Tetragonal Ru2Ni3PtAl6 from first principles

This crystal was built from Ru2Co3PtAl6 (P4/mmm; itself made from RuCoAl2 by substitution) by replacing Co by Ni.

How was it computed?
The geometry is from r2SCAN (500 eV cutoff) under symmetry constraints. Values from PBEsol and the machine-learned potential PET-OMat-S follow a separate relaxation.

Computing times, on virtual CPUs of a shared AMD EPYC server
Method | k-points | One run
r2SCAN | 11×11×2 | 93 s on 1 CPU
PBEsol | 11×11×2 | 56 s on 1 CPU
PET-OMat-S | n/a | under 1 s on 1 CPU
One run is the wall time to compute the 12-atom cell from scratch, at fixed geometry with those k-points, plus any analysis of its bands, orbitals and charges, which differs between methods.

The properties listed below are for a state with no moment on Ni. The density of states is a broadened average over interpolated bands, and can be 20% or more from the value at the Fermi level itself.

Where are the atoms?
The crystal is tetragonal (P4/mmm). Its primitive cell in POSCAR format:
Ru2Ni3PtAl6
1.0
3.005 0 0
0 3.005 0
0 0 16.9547
Al Ni Ru Pt
6 3 2 1
Direct
0 0 0.0905
0 0 0.9095
0 0 0.4171
0 0 0.2519
0 0 0.7481
0 0 0.5829
0.5 0.5 0.8343
0.5 0.5 0.1657
0.5 0.5 0.5
0.5 0.5 0.3336
0.5 0.5 0.6664
0.5 0.5 0

What does the calculation predict?
Property | r2SCAN | PBEsol | PET-OMat-S
Formation energy (eV/atom) | −0.767 | −0.723 | −0.722
Volume per atom (Å³) | 12.76 | 12.70 | 13.05
Bulk modulus (GPa) | 192 | 190 | 171
Density of states within 0.4 eV of E_F (states/eV per atom) | 0.36 | 0.39 | n/a
Shear modulus (GPa) | 98 | 88 | 82
Debye temperature from elasticity (K) | 497 | 473 | 457
Highest phonon at Γ (cm⁻¹) | n/a | 400 | 397

It has no band gap in r2SCAN.

What is known of its stability?
At 0 K, PBEsol finds no imaginary vibration at the zone centre.